Relaxed structures: Cd3Hg5Te8

One point defect at a time was put into Cd3Hg5Te8: Te vacancy (site 5 of 8); H interstitial. The perfect cell has 32 atoms. Its lattice was held, and the atoms relaxed.

Cd3Hg5Te8 (Cm), relaxed in r2SCAN:
{"group": "Cm", "cell": {"a": 30.411, "b": 4.654, "c": 8.038, "beta": 94.94}, "sites": [["Cd", "2a", 0.2498, 0, 0.7505], ["Cd", "2a", 0.4997, 0, 0.5], ["Cd", "2a", 0.4998, 0.5, 0.9999], ["Hg", "2a", 0.1248, 0, 0.375], ["Hg", "2a", 0.125, 0.5, 0.8751], ["Hg", "2a", 0.2499, 0.5, 0.2504], ["Hg", "2a", 0.375, 0.5, 0.625], ["Hg", "2a", 0.3751, 0, 0.125], ["Te", "2a", 0.0936, 0.5, 0.5311], ["Te", "2a", 0.0936, 0, 0.031], ["Te", "2a", 0.2187, 0, 0.4068], ["Te", "2a", 0.2189, 0.5, 0.9058], ["Te", "2a", 0.3436, 0, 0.781], ["Te", "2a", 0.3439, 0.5, 0.2809], ["Te", "2a", 0.4691, 0.5, 0.6562], ["Te", "2a", 0.4692, 0, 0.1562]]}

Cd3Hg5Te8 (Cm), relaxed in PBEsol:
{"group": "Cm", "cell": {"a": 30.095, "b": 4.611, "c": 7.959, "beta": 94.9}, "sites": [["Cd", "2a", 0.2498, 0, 0.7504], ["Cd", "2a", 0.4998, 0, 0.5001], ["Cd", "2a", 0.4999, 0.5, 0.9999], ["Hg", "2a", 0.1248, 0, 0.375], ["Hg", "2a", 0.1249, 0.5, 0.875], ["Hg", "2a", 0.25, 0.5, 0.2504], ["Hg", "2a", 0.375, 0.5, 0.6251], ["Hg", "2a", 0.3751, 0, 0.1248], ["Te", "2a", 0.0936, 0.5, 0.5311], ["Te", "2a", 0.0937, 0, 0.031], ["Te", "2a", 0.2187, 0, 0.4067], ["Te", "2a", 0.2189, 0.5, 0.9059], ["Te", "2a", 0.3436, 0, 0.781], ["Te", "2a", 0.3439, 0.5, 0.281], ["Te", "2a", 0.4691, 0.5, 0.6563], ["Te", "2a", 0.4692, 0, 0.1562]]}

A neutral Te vacancy (site 5 of 8) in Cd3Hg5Te8 (Cm), 32-atom cell, relaxed in r2SCAN:
31
Lattice="-0.6996 4.6543 8.0078 0.6996 4.6543 -8.0078 -15.2056 -2.3272 -0.0144" pbc="T T T"
Hg -7.011 4.642 -5.936
Te -4.218 4.653 -5.479
Hg -10.972 2.325 -5.073
Te -8.178 2.305 -4.765
Te -12.124 4.612 -3.771
Hg -1.252 5.116 -2.535
Cd -7.38 2.359 -2.026
Cd -7.408 6.945 -2.034
Te -4.549 2.595 -1.92
Te -4.565 6.758 -1.899
Hg -11.193 -0.043 -0.966
Hg -11.321 4.647 -1.01
Te -8.523 4.644 -0.764
Te -8.395 0.002 -0.745
Te -12.437 2.293 0.188
Te -12.401 6.977 0.205
Cd -0.037 4.643 0.363
Hg -4.474 2.078 0.78
Hg -4.499 7.151 0.842
Te -1.274 2.268 1.19
Te -1.249 7.027 1.207
Hg -7.723 4.635 2.003
Te -4.946 4.628 2.233
Hg -11.722 2.308 2.978
Te -8.912 2.319 3.23
Cd -15.425 4.157 3.725
Cd -0.366 2.645 3.814
Te -12.744 4.668 4.27
Hg -4.887 4.673 5.164
Te -1.639 4.657 5.289
Cd -0.702 4.653 7.997

A neutral Te vacancy (site 5 of 8) in Cd3Hg5Te8 (Cm), 32-atom cell, relaxed in PBEsol:
31
Lattice="-0.69 4.6109 7.9291 0.69 4.6109 -7.9291 -15.0476 -2.3054 -0.0187" pbc="T T T"
Hg -6.913 4.578 -5.919
Te -4.161 4.612 -5.405
Hg -10.863 2.303 -5.028
Te -8.089 2.286 -4.719
Te -12.026 4.556 -3.744
Hg -1.467 5.367 -2.346
Cd -7.276 2.314 -2.006
Cd -7.325 6.863 -2.028
Te -4.481 2.59 -1.907
Te -4.49 6.707 -1.872
Hg -11.1 -0.044 -0.963
Hg -11.202 4.581 -1.024
Te -8.311 -0.016 -0.757
Te -8.426 4.583 -0.767
Cd -0.007 0.008 -0.003
Te -12.326 2.265 0.176
Te -12.274 6.894 0.192
Cd -0.075 4.608 0.272
Hg -4.331 2.06 0.782
Hg -4.356 7.056 0.877
Te -1.275 2.253 1.181
Te -1.253 6.969 1.197
Hg -7.676 4.589 1.982
Te -4.903 4.568 2.198
Hg -11.6 2.255 2.936
Te -8.809 2.269 3.181
Cd -15.231 4.073 3.663
Cd -0.419 2.554 3.824
Te -12.584 4.605 4.213
Hg -4.741 4.647 5.069
Te -1.638 4.623 5.245

A neutral H interstitial in Cd3Hg5Te8 (Cm), 32-atom cell, relaxed in r2SCAN:
33
Lattice="-0.6996 4.6543 8.0078 0.6996 4.6543 -8.0078 -15.2056 -2.3272 -0.0144" pbc="T T T"
Hg -7.088 4.57 -6.061
Te -4.219 4.588 -5.831
Hg -10.93 2.272 -4.957
Te -8.105 2.297 -4.689
Te -12.002 4.585 -3.723
Hg -4.323 4.592 -3.06
H -1.976 4.541 -2.783
Te -0.297 4.581 -2.683
Cd -7.42 2.213 -1.937
Cd -7.403 6.957 -1.926
Te -4.589 2.197 -1.66
Te -4.573 6.982 -1.655
Hg -11.42 -0.07 -0.976
Hg -11.285 4.591 -0.985
Te -8.546 -0.072 -0.756
Te -8.445 4.587 -0.773
Cd -15.125 6.903 0.021
Cd -15.081 2.267 0.187
Te -12.282 2.278 0.33
Te -12.33 6.895 0.3
Hg -3.865 2.355 1.109
Hg -3.876 6.818 1.118
Te -1.022 2.248 1.262
Te -1.034 6.924 1.273
Hg -8.011 4.594 2.01
Te -5.07 4.584 2.268
Hg -11.557 2.222 3.086
Te -8.749 2.217 3.322
Cd -15.49 0.082 3.956
Cd -15.441 4.437 3.95
Te -12.656 4.569 4.261
Hg -4.274 4.592 4.938
Te -1.424 4.598 5.312

A neutral H interstitial in Cd3Hg5Te8 (Cm), 32-atom cell, relaxed in PBEsol:
33
Lattice="-0.69 4.6109 7.9291 0.69 4.6109 -7.9291 -15.0476 -2.3054 -0.0187" pbc="T T T"
Hg -7.035 4.533 -5.975
Te -4.195 4.539 -5.765
Hg -10.831 2.249 -4.919
Te -8.031 2.261 -4.651
Te -11.866 4.547 -3.689
Hg -4.195 4.548 -3.008
H -2.007 4.528 -2.783
Te -0.298 4.539 -2.658
Cd -7.35 2.203 -1.931
Cd -7.344 6.881 -1.922
Te -4.547 2.168 -1.644
Te -4.541 6.924 -1.643
Hg -11.265 -0.076 -0.968
Hg -11.172 4.542 -0.973
Te -8.36 4.542 -0.756
Te -8.44 -0.069 -0.744
Cd -14.969 6.84 0.022
Cd -14.944 2.243 0.168
Te -12.168 2.247 0.308
Te -12.201 6.83 0.287
Hg -3.825 2.303 1.087
Hg -3.837 6.77 1.092
Te -1.013 2.223 1.256
Te -1.027 6.861 1.26
Hg -7.857 4.55 1.993
Te -4.989 4.535 2.245
Hg -11.468 2.223 3.036
Te -8.679 2.212 3.28
Cd -15.318 0.064 3.921
Cd -15.296 4.408 3.915
Te -12.536 4.536 4.224
Hg -4.208 4.549 4.901
Te -1.399 4.547 5.263
